Computed properties of PtP2O4 (P42/mbc)

This crystal was built from NiSb2O4 (P42/mbc) by replacing Ni by Pt, then replacing Sb by P.

How was it computed?
The DFT code relaxed the cell in rVV10, with the DFT code's soft PAW datasets, plane waves to 420 eV, Gaussian smearing of 0.02 eV. That geometry also served for the hybrid HSEsol and r2SCAN.

Computing times, on virtual CPUs of a shared Intel Xeon (Granite Rapids) server
Method | k-points | One run
rVV10 | 4×2×2 | 92 s on 1 CPU
r2SCAN | 4×2×2 | 82 s on 1 CPU
HSEsol | 2×1×1 | 2.7 min on 1 CPU
One run is the wall time to compute the 28-atom cell from scratch, at fixed geometry with those k-points, plus any analysis of its bands, orbitals and charges, which differs between methods.

A machine-learned potential finds that this structure, once disturbed, distorts and gains at least 49 meV per atom. The HSEsol k-mesh misses a band edge, which was reached by a step of 0.11 eV along the rVV10 bands. Spin-orbit coupling is left out of the properties listed below, though the crystal holds Pt. The formation energy's elemental references include orthorhombic P. The geometry comes from the rVV10 functional, which tends to make lattice constants too large, by up to about 3%.

Where are the atoms?
The crystal is tetragonal, P42/mbc (No. 135), with a = 9.537 Å, c = 5.603 Å. Its sites are O 8h (0.399, 0.118, 0), 8g (0.237, 0.263, 1/4); Pt 4d (0, 1/2, 1/4); P 8h (0.228, 0.159, 0). P has 3 O at 1.68 to 1.72 Å; Pt has 4 O at 2.04 Å.

What does the calculation predict?
Band gap (eV): rVV10 gives 1.30, HSEsol gives 3.04, r2SCAN gives 1.69
Formation energy (eV/atom): rVV10 gives −1.025
Volume per atom (Å³): rVV10 gives 18.20
Harmonic-mean hole mass (m_e): rVV10 gives 1.21, r2SCAN gives 1.28
Highest TO phonon at Γ (cm⁻¹): rVV10 gives 800

In rVV10 the gap is indirect; the valence edge is mainly Pt d; the conduction edge is mainly Pt d and O p.

What is known of its stability?
At 0 K, rVV10 finds it unstable, with imaginary vibration at the zone centre (down to 75i cm⁻¹).